Computed properties of Na2AcYTe2S2 (P2/m)

Na2AcYTe2S2 was modelled from Na2AcYS4 (P2/m) by replacing 50% of the S by Te in an ordered pattern.

Method
r2SCAN: meta-GGA DFT (our DFT code), gave the structure
HSE06: hybrid DFT (VASP), at the r2SCAN geometry
PBEsol: plane-wave DFT (our DFT code), relaxed for itself

Computing times, on virtual CPUs of a shared AMD EPYC server
Method | k-points | One run
r2SCAN (our DFT code) | 4×6×4 | 71 s on 1 CPU
PBEsol (our DFT code) | 4×6×4 | 61 s on 1 CPU
MS0 (VASP) | 4×6×4 | not given
r2SCAN+D3(BJ) (our DFT code) | 4×6×4 | 50 s on 1 CPU
DD-RSH-CAM (VASP) | 2×4×2 | not given
HSE06 (VASP) | 2×4×2 | not given
One run is the wall time to compute the 8-atom cell from scratch, at fixed geometry with those k-points, plus any analysis of its bands, orbitals and charges, which differs between methods. One run of DD-RSH-CAM (VASP) leaves out the run for its permittivity. Semilocal runs correct the energies, forces and stresses of HSE06 (VASP) for a coarse k-mesh, and a single run's time leaves them out.

A machine-learned potential finds that this structure, once disturbed, distorts and gains at least 13 meV per atom. Spin-orbit coupling is left out of the properties listed below, though the crystal holds Ac and Te. The formation energy's elemental references include the S8 molecule. The HSE06 k-mesh is coarse, which can put its gap about 0.05 eV off.

Structure
The crystal is monoclinic, P2/m (No. 10), with a = 7.613 Å, b = 4.363 Å, c = 7.692 Å, β = 106.1°. Its sites are Na 1a (0, 0, 0), 1e (1/2, 1/2, 0); S 2m (0.209, 0, 0.689); Te 2n (0.239, 1/2, 0.232); Y 1f (0, 1/2, 1/2); Ac 1g (1/2, 0, 1/2). Ac has 2 S at 2.97 and 4 Te at 3.27 Å; Y has 4 S at 2.85 and 2 Te at 3.10 Å.

Properties
Property | Method and value
Band gap (eV) | r2SCAN gives 1.98, HSE06 gives 2.33, PBEsol gives 1.46
Formation energy (eV/atom) | r2SCAN gives −1.791, PBEsol gives −1.509
Volume per atom (Å³) | r2SCAN gives 30.68, PBEsol gives 29.67
Bulk modulus (GPa) | PBEsol gives 32
Mean electronic permittivity | r2SCAN gives 5.25, PBEsol gives 6.10
Shear modulus (GPa) | PBEsol gives 20

In r2SCAN the gap is nearly direct; the valence edge is mainly Te p.

Stability
At 0 K, r2SCAN finds it unstable, with imaginary vibration at the zone centre (down to 76i cm⁻¹).